Monoclinic Mg3ZrTi2N6 from first principles

This crystal was derived from MgTiN2 (R-3m) by replacing 33.3% of the Ti by Zr in an ordered pattern.

Our DFT code relaxed the cell in HSE06, with our DFT code's soft PAW datasets, plane waves to 420 eV, Gaussian smearing of 0.02 eV. That geometry also served for RPA@r2SCAN (VASP). A copy was also relaxed with r2SCAN (our DFT code).

Computing times, on virtual CPUs of a shared AMD EPYC server
Method | k-points | One run
HSE06 (our DFT code) | 6×6×6 | 44 s on 4 CPUs
r2SCAN (our DFT code) | 6×6×6 | 56 s on 1 CPU
r2SCAN-L (VASP) | 6×6×6 | not given
r2SCAN+rVV10 (VASP) | 6×6×6 | not given
DD-RSH-CAM (our DFT code) | 4×4×3 | 71 s on 1 CPU
RPA@r2SCAN (VASP) | n/a | not given
One run is the wall time to compute the 12-atom cell from scratch, at fixed geometry with those k-points, plus any analysis of its bands, orbitals and charges, which differs between methods. One run of DD-RSH-CAM (our DFT code) leaves out the run for its permittivity. The RPA's time for a cell covers about twenty starts of its program, on the primitive cell and several k-meshes, which count as one run.

The RPA's numerical error is about 5 meV per atom in a crystal with a clear gap and 15 in one without, or at times three times that, so it doesn't resolve smaller differences.

Property | HSE06 | r2SCAN | RPA@r2SCAN
Band gap (eV) | 1.54 | 0.87 | n/a
Formation energy (eV/atom) | −1.438 | −1.556 | −1.439
Volume per atom (Å³) | 10.26 | 10.36 | n/a
Harmonic-mean hole mass (m_e) | n/a | 0.45 | n/a

In HSE06 the gap is indirect.

At 0 K, HSE06 finds a vibration that is very soft or unstable, though PBEsol in our DFT code finds no imaginary vibration at the zone centre. Its HSE06 energy of mixing from MgTiN2 and MgZrN2 in the R-3m structure is +25 meV/atom. In RPA@r2SCAN (VASP), at the HSE06 geometry, this crystal's energy of mixing from MgTiN2 and MgZrN2 in the R-3m structure is 26.7 meV/atom.

The crystal is monoclinic (C2/m). Its primitive cell in extended XYZ format, in Å:
12
Lattice="-0.0017 5.3214 -0.0012 4.6059 2.6592 -0.0024 -1.5333 -0.8853 -5.022" pbc="T T T"
N 1.535 4.372 -1.358
N 3.126 1.805 -1.345
N -0.054 1.805 -1.357
N -0.053 -0.031 -3.679
N 1.536 2.723 -3.668
N 3.125 5.29 -3.669
Mg 0 0 0
Mg 1.523 2.681 -0.001
Mg 3.081 5.3 -0.002
Zr 1.536 0.887 -2.512
Ti 3.071 3.548 -2.513
Ti 0 3.547 -2.512

Mg has 6 N at 2.17 to 2.27 Å; Zr has 6 N at 2.17 to 2.18 Å; Ti has 6 N at 2.09 to 2.10 Å.